Crystal record: Ca3ZnO4 (R-3m)

This crystal was derived from Mg3ZnO4 (Imm2; itself made from MgO by substitution) by replacing Mg by Ca, then relaxing it anew from a structure of space group R-3m.

r2SCAN: meta-GGA DFT (VASP), gave the structure
PBE: plane-wave DFT (VASP), relaxed for itself
MACE-MPA-0: machine-learned potential, relaxed for itself

Computing times, on virtual CPUs of a shared server
Method | k-points | One run
r2SCAN (VASP) | 8×8×8 | 2.8 min on 4 CPUs
PBE (VASP) | 8×8×8 | 3 min on 1 CPU
MACE-MPA-0 | n/a | under 1 s on 1 CPU
One run is the wall time to compute the 8-atom cell from scratch, at fixed geometry with those k-points, plus any analysis of its bands, orbitals and charges, which differs between methods.

The crystal is trigonal (R-3m). Its primitive cell in JSON:
{"lattice_angstrom": [[3.3211, 0.0, 0.0], [-1.6605, -2.8761, 0.0], [0.0, 1.9174, -10.6629]], "species": ["O", "O", "O", "O", "Ca", "Ca", "Ca", "Zn"], "fractional": [[0.1227, 0.2454, 0.3681], [0.3692, 0.7385, 0.1077], [0.6308, 0.2616, 0.8923], [0.8773, 0.7546, 0.6319], [0.2547, 0.5094, 0.7641], [0.5, 0.0, 0.5], [0.7453, 0.4906, 0.2359], [0.0, 0.0, 0.0]]}

Property | Method and value
Band gap (eV) | r2SCAN gives 3.80, PBE gives 3.00
Formation energy (eV/atom) | r2SCAN gives −2.786, PBE gives −2.520, MACE-MPA-0 gives −2.653
Volume per atom (Å³) | r2SCAN gives 12.73, PBE gives 13.05, MACE-MPA-0 gives 13.03
Mean static permittivity | PBE gives 25.6
Bulk modulus (GPa) | PBE gives 116, MACE-MPA-0 gives 117
Harmonic-mean electron mass (m_e) | r2SCAN gives 0.488, PBE gives 0.460

In r2SCAN the gap is indirect; the valence edge is mainly O p; the conduction edge is mainly Zn s and O s.

At 0 K, PBE finds no imaginary vibration at the zone centre.